Crystal record: Be4SeO3 (P-43m)

This crystal was derived from BeSe (F-43m) by replacing 75% of the Se by O in an ordered pattern.

We optimised the atoms and lattice with plane-wave r2SCAN in our DFT code, keeping the symmetry. We then ran the hybrid HSE06 (VASP) on the result. For comparison we relaxed it with PBEsol (our DFT code) and the machine-learned potential SevenNet-0.

Computing times, on virtual CPUs of a shared AMD EPYC server
Method | k-points | One run
r2SCAN (our DFT code) | 5×5×5 | 9.9 s on 1 CPU
PBEsol (our DFT code) | 5×5×5 | 7.5 s on 1 CPU
r2SCAN+D4 (our DFT code) | 5×5×5 | 7.5 s on 1 CPU
r2SCANh (VASP) | 3×3×3 | not given
HSE06 (VASP) | 3×3×3 | not given
RPA@r2SCAN (VASP) | n/a | not given
SevenNet-0 | n/a | under 1 s on 1 CPU
One run is the wall time to compute the 8-atom cell from scratch, at fixed geometry with those k-points, plus any analysis of its bands, orbitals and charges, which differs between methods. The RPA's time for a cell covers about twenty starts of its program, on the primitive cell and several k-meshes, which count as one run.

Cubic, P-43m (No. 215), with a = 4.186 Å
Be 4e (0.221, 0.221, 0.779)
Se 1b (1/2, 1/2, 1/2)
O 3d (0, 0, 1/2)

Be has 3 O at 1.75 and 1 Se at 2.02 Å.

At 0 K, r2SCAN finds no imaginary vibration at the zone centre, though SevenNet-0 finds it unstable, with imaginary vibration at the zone centre (down to 80i cm⁻¹). Its r2SCAN energy of mixing from BeSe and BeO in the F-43m structure is +457 meV/atom. The RPA's numerical error is about 5 meV per atom in a crystal with a clear gap and 15 in one without, or at times three times that, so it doesn't resolve smaller differences. In RPA@r2SCAN (VASP), at the r2SCAN geometry, this crystal's energy of mixing from BeSe and BeO in the F-43m structure is 452.5 meV/atom.

Property | Method and value
Band gap (eV) | r2SCAN gives 2.08, HSE06 gives 2.67, PBEsol gives 1.23
Volume per atom (Å³) | r2SCAN gives 9.17, PBEsol gives 9.11, SevenNet-0 gives 9.53
Mean static permittivity | r2SCAN gives 12.4
Bulk modulus (GPa) | PBEsol gives 154
Harmonic-mean electron mass (m_e) | r2SCAN gives 0.439, PBEsol gives 0.424
Long-wavelength refractive index | r2SCAN gives 1.97
Shear modulus (GPa) | PBEsol gives 102
Debye temperature from elasticity (K) | PBEsol gives 827

In r2SCAN the gap is nearly direct in this ordered cell; the valence edge is mainly Se p and O p; the conduction edge is mainly Be p and Be s.